Hg2Cu3 (C2/m)

Hg2Cu3 was modelled from Au2Ag3 (C2/m) by replacing Au by Hg, then replacing Ag by Cu.

The geometry is from PBEsol (420 eV cutoff) under symmetry constraints. Values from the hybrid HSE06, the machine-learned potential MACE-MPA-0 and r2SCAN follow a separate relaxation.

Computing times, on virtual CPUs of a shared AMD EPYC server
Method | k-points | One run
PBEsol | 11×11×8 | 63 s on 1 CPU
r2SCAN | 11×11×8 | 58 s on 1 CPU
HSE06 | 9×9×7 | 1.9 min on 6 CPUs
HISS | 9×9×7 | 54 s on 6 CPUs
MACE-MPA-0 | n/a | under 1 s on 1 CPU
One run is the wall time to compute the 5-atom cell from scratch, at fixed geometry with those k-points, plus any analysis of its bands, orbitals and charges, which differs between methods.

The cell's proportions changed by 61% as it relaxed. HSE06 tends to make a metal's bands too wide and its moments too large, so a GGA is often nearer to measurement. The density of states is a broadened average over interpolated bands, and can be 20% or more from the value at the Fermi level itself.

{"space_group": "C2/m (No. 12)", "abc_angstrom": [9.506, 2.909, 7.011], "angles": [90, 129.39, 90], "sites": [["Cu", "2a", 0, 0, 0], ["Cu", "4i", 0.6081, 0, 0.3679], ["Hg", "4i", 0.1833, 0, 0.7644]]}

At 0 K, PBEsol finds no imaginary vibration at the zone centre. In PBEsol it is unstable against its elements.

Property | Method and value
Formation energy (eV/atom) | PBEsol gives 0.121, HSE06 gives 0.074, MACE-MPA-0 gives 0.181, r2SCAN gives 0.176
Volume per atom (Å³) | PBEsol gives 14.98, HSE06 gives 15.71, MACE-MPA-0 gives 16.09, r2SCAN gives 15.41
Bulk modulus (GPa) | PBEsol gives 119, MACE-MPA-0 gives 85, r2SCAN gives 103
Density of states at E_F (states/eV per atom) | PBEsol gives 0.30, HSE06 gives 0.24, r2SCAN gives 0.28
Shear modulus (GPa) | PBEsol gives 28, MACE-MPA-0 gives 20, r2SCAN gives 24
Debye temperature from elasticity (K) | PBEsol gives 198, MACE-MPA-0 gives 171, r2SCAN gives 185
Highest phonon at Γ (cm⁻¹) | PBEsol gives 200, HSE06 gives 184, MACE-MPA-0 gives 175, r2SCAN gives 192

It has no band gap in PBEsol, and the states at the Fermi level are mainly Cu s, Cu p and Hg p. It has none in HSE06 or HISS either.